Relaxed structures: Li2PdIn

In Li2PdIn, every Pd atom was replaced by Ni or Ag. Each began in the structure of Li2PdIn, and the atoms and the lattice relaxed within its symmetry.

Li2PdIn (F-43m), relaxed in PW91 (SIESTA):
{"group": "F-43m", "cell": {"a": 6.435}, "sites": [["In", "4d", 0.25, 0.25, 0.75], ["Li", "4b", 0, 0, 0.5], ["Li", "4c", 0.25, 0.25, 0.25], ["Pd", "4a", 0, 0, 0]]}

Li2NiIn (F-43m), relaxed in PBE (Quantum ESPRESSO):
{"group": "F-43m", "cell": {"a": 6.214}, "sites": [["In", "4d", 0.25, 0.25, 0.75], ["Li", "4b", 0, 0, 0.5], ["Li", "4c", 0.25, 0.25, 0.25], ["Ni", "4a", 0, 0, 0]]}

Li2NiIn (F-43m), relaxed in PW91 (SIESTA):
{"group": "F-43m", "cell": {"a": 6.216}, "sites": [["In", "4d", 0.25, 0.25, 0.75], ["Li", "4b", 0, 0, 0.5], ["Li", "4c", 0.25, 0.25, 0.25], ["Ni", "4a", 0, 0, 0]]}

Li2NiIn (F-43m), held on the lattice of Li2PdIn, spin-polarized, relaxed in PBEsol (VASP):
{"group": "F-43m", "cell": {"a": 6.311}, "sites": [["In", "4d", 0.25, 0.25, 0.75], ["Li", "4b", 0, 0, 0.5], ["Li", "4c", 0.25, 0.25, 0.25], ["Ni", "4a", 0, 0, 0]]}

Li2NiIn (F-43m), held on the lattice of Li2PdIn, spin-polarized, relaxed in PBE (Quantum ESPRESSO):
{"group": "F-43m", "cell": {"a": 6.403}, "sites": [["In", "4d", 0.25, 0.25, 0.75], ["Li", "4b", 0, 0, 0.5], ["Li", "4c", 0.25, 0.25, 0.25], ["Ni", "4a", 0, 0, 0]]}
